Relaxed structures: Mo6AlSi

In Mo6AlSi, every Al atom was replaced by Zn, Ga or Ge. Each began in the structure of Mo6AlSi, and the atoms and the lattice relaxed within its symmetry.

Mo6AlSi (Pm-3), relaxed in r2SCAN (our DFT code):
{"group": "Pm-3", "cell": {"a": 4.915}, "sites": [["Al", "1a", 0, 0, 0], ["Mo", "6f", 0, 0.5, 0.252], ["Si", "1b", 0.5, 0.5, 0.5]]}

Mo6AlSi (Pm-3), relaxed in PBEsol (our DFT code):
{"group": "Pm-3", "cell": {"a": 4.89}, "sites": [["Al", "1a", 0, 0, 0], ["Mo", "6f", 0, 0.5, 0.252], ["Si", "1b", 0.5, 0.5, 0.5]]}

Mo6AlSi (Pm-3), relaxed in rev-vdW-DF2 (VASP):
{"group": "Pm-3", "cell": {"a": 4.916}, "sites": [["Al", "1a", 0, 0, 0], ["Mo", "6f", 0, 0.5, 0.2518], ["Si", "1b", 0.5, 0.5, 0.5]]}

Mo6AlSi (Pm-3), relaxed in TPSS (VASP):
{"group": "Pm-3", "cell": {"a": 4.921}, "sites": [["Al", "1a", 0, 0, 0], ["Mo", "6f", 0, 0.5, 0.2519], ["Si", "1b", 0.5, 0.5, 0.5]]}

Mo6AlSi (Pm-3), relaxed in TM (VASP):
{"group": "Pm-3", "cell": {"a": 4.912}, "sites": [["Al", "1a", 0, 0, 0], ["Mo", "6f", 0, 0.5, 0.2518], ["Si", "1b", 0.5, 0.5, 0.5]]}

Mo6AlSi (Pm-3), relaxed in HSE03 (our DFT code):
{"group": "Pm-3", "cell": {"a": 4.893}, "sites": [["Al", "1a", 0, 0, 0], ["Mo", "6f", 0, 0.5, 0.2519], ["Si", "1b", 0.5, 0.5, 0.5]]}

Mo6AlSi (Pm-3), relaxed in HSE06 (our DFT code):
{"group": "Pm-3", "cell": {"a": 4.89}, "sites": [["Al", "1a", 0, 0, 0], ["Mo", "6f", 0, 0.5, 0.2519], ["Si", "1b", 0.5, 0.5, 0.5]]}

Mo6ZnSi (Pm-3), relaxed in PBEsol (our DFT code):
{"group": "Pm-3", "cell": {"a": 4.878}, "sites": [["Mo", "6f", 0, 0.5, 0.2513], ["Si", "1b", 0.5, 0.5, 0.5], ["Zn", "1a", 0, 0, 0]]}

Mo6ZnSi (Pm-3), relaxed in rev-vdW-DF2 (VASP):
{"group": "Pm-3", "cell": {"a": 4.907}, "sites": [["Mo", "6f", 0, 0.5, 0.2512], ["Si", "1b", 0.5, 0.5, 0.5], ["Zn", "1a", 0, 0, 0]]}

Mo6ZnSi (Pm-3), relaxed in TPSS (VASP):
{"group": "Pm-3", "cell": {"a": 4.909}, "sites": [["Mo", "6f", 0, 0.5, 0.2512], ["Si", "1b", 0.5, 0.5, 0.5], ["Zn", "1a", 0, 0, 0]]}

Mo6ZnSi (Pm-3), relaxed in HSE03 (our DFT code):
{"group": "Pm-3", "cell": {"a": 4.885}, "sites": [["Mo", "6f", 0, 0.5, 0.252], ["Si", "1b", 0.5, 0.5, 0.5], ["Zn", "1a", 0, 0, 0]]}

Mo6ZnSi (Pm-3), relaxed in HSE06 (our DFT code):
{"group": "Pm-3", "cell": {"a": 4.881}, "sites": [["Mo", "6f", 0, 0.5, 0.252], ["Si", "1b", 0.5, 0.5, 0.5], ["Zn", "1a", 0, 0, 0]]}

Mo6GaSi (Pm-3), relaxed in rev-vdW-DF2 (VASP):
{"group": "Pm-3", "cell": {"a": 4.913}, "sites": [["Ga", "1a", 0, 0, 0], ["Mo", "6f", 0, 0.5, 0.2521], ["Si", "1b", 0.5, 0.5, 0.5]]}

Mo6GaSi (Pm-3), relaxed in TPSS (VASP):
{"group": "Pm-3", "cell": {"a": 4.917}, "sites": [["Ga", "1a", 0, 0, 0], ["Mo", "6f", 0, 0.5, 0.2521], ["Si", "1b", 0.5, 0.5, 0.5]]}

Mo6GaSi (Pm-3), relaxed in HSE03 (our DFT code):
{"group": "Pm-3", "cell": {"a": 4.892}, "sites": [["Ga", "1a", 0, 0, 0], ["Mo", "6f", 0, 0.5, 0.2523], ["Si", "1b", 0.5, 0.5, 0.5]]}

Mo6GeSi (Pm-3), relaxed in r2SCAN (our DFT code):
{"group": "Pm-3", "cell": {"a": 4.91}, "sites": [["Ge", "1a", 0, 0, 0], ["Mo", "6f", 0, 0.5, 0.2522], ["Si", "1b", 0.5, 0.5, 0.5]]}

Mo6GeSi (Pm-3), relaxed in rev-vdW-DF2 (VASP):
{"group": "Pm-3", "cell": {"a": 4.916}, "sites": [["Ge", "1a", 0, 0, 0], ["Mo", "6f", 0, 0.5, 0.2522], ["Si", "1b", 0.5, 0.5, 0.5]]}

Mo6GeSi (Pm-3), relaxed in TPSS (VASP):
{"group": "Pm-3", "cell": {"a": 4.913}, "sites": [["Ge", "1a", 0, 0, 0], ["Mo", "6f", 0, 0.5, 0.2518], ["Si", "1b", 0.5, 0.5, 0.5]]}

Mo6GeSi (Pm-3), relaxed in TM (VASP):
{"group": "Pm-3", "cell": {"a": 4.908}, "sites": [["Ge", "1a", 0, 0, 0], ["Mo", "6f", 0, 0.5, 0.2519], ["Si", "1b", 0.5, 0.5, 0.5]]}

Mo6GeSi (Pm-3), relaxed in HSE03 (our DFT code):
{"group": "Pm-3", "cell": {"a": 4.887}, "sites": [["Ge", "1a", 0, 0, 0], ["Mo", "6f", 0, 0.5, 0.2518], ["Si", "1b", 0.5, 0.5, 0.5]]}

Mo6GeSi (Pm-3), relaxed in HSE06 (our DFT code):
{"group": "Pm-3", "cell": {"a": 4.884}, "sites": [["Ge", "1a", 0, 0, 0], ["Mo", "6f", 0, 0.5, 0.2518], ["Si", "1b", 0.5, 0.5, 0.5]]}
